Relaxed structures: BaS2

In BaS2, a fraction x of the S atoms was replaced by Se. Every composition used one cell of 6 atoms with 4 of these sites, and the atoms and the lattice relaxed.

BaS2 (C2/c), relaxed in PBEsol (VASP):
{"group": "C2/c", "cell": {"a": 9.103, "b": 4.697, "c": 8.965, "beta": 117.86}, "sites": [["Ba", "4e", 0, 0.1398, 0.75], ["S", "8f", 0.1593, 0.3564, 0.5214]]}

BaS2 (C2/c), relaxed in optB88-vdW (CP2K):
{"group": "C2/c", "cell": {"a": 9.371, "b": 4.812, "c": 9.087, "beta": 117.54}, "sites": [["Ba", "4e", 0, 0.1406, 0.75], ["S", "8f", 0.161, 0.3595, 0.522]]}

Ba2SeS3 (P1), relaxed in PBEsol (VASP):
6
Lattice="4.6415 -2.4197 -0.0109 4.5926 2.3255 0.0173 -4.2013 0.0896 7.9987" pbc="T T T"
S 6.035 -0.743 0.152
Ba 3.59 -1.744 1.952
Se 1.184 -0.621 3.788
S 3.824 0.589 4.224
Ba 1.449 1.756 6.045
S -0.983 0.749 7.855

BaSeS (Cc), relaxed in PBEsol (VASP):
{"group": "Cc", "cell": {"a": 9.307, "b": 4.794, "c": 9.128, "beta": 117.38}, "sites": [["Ba", "4a", 0.4997, 0.3684, 0.2509], ["S", "4a", 0.3439, 0.1289, 0.4757], ["Se", "4a", 0.1564, 0.3647, 0.5234]]}

BaSeS (Cc), relaxed in optB88-vdW (CP2K):
{"group": "Cc", "cell": {"a": 9.619, "b": 4.91, "c": 9.255, "beta": 117.44}, "sites": [["Ba", "4a", 0.4993, 0.3668, 0.2507], ["S", "4a", 0.342, 0.1275, 0.4747], ["Se", "4a", 0.1586, 0.3656, 0.5247]]}

Ba2Se3S (P1), relaxed in PBEsol (VASP):
6
Lattice="4.7248 -2.3975 0.0457 4.7422 2.4297 0.017 -4.2584 -0.0631 8.1274" pbc="T T T"
Se 6.058 -0.563 0.276
Ba 3.663 -1.807 2.11
S 1.219 -0.655 3.904
Se 4.014 0.643 4.286
Ba 1.54 1.762 6.083
Se -0.868 0.528 7.911

BaSe2 (C2/c), relaxed in PBEsol (VASP):
{"group": "C2/c", "cell": {"a": 9.565, "b": 4.863, "c": 9.236, "beta": 116.98}, "sites": [["Ba", "4e", 0, 0.1218, 0.75], ["Se", "8f", 0.1546, 0.3785, 0.5273]]}

BaSe2 (C2/c), relaxed in optB88-vdW (CP2K):
{"group": "C2/c", "cell": {"a": 9.9, "b": 4.988, "c": 9.386, "beta": 117.42}, "sites": [["Ba", "4e", 0, 0.1249, 0.75], ["Se", "8f", 0.1568, 0.3773, 0.5287]]}
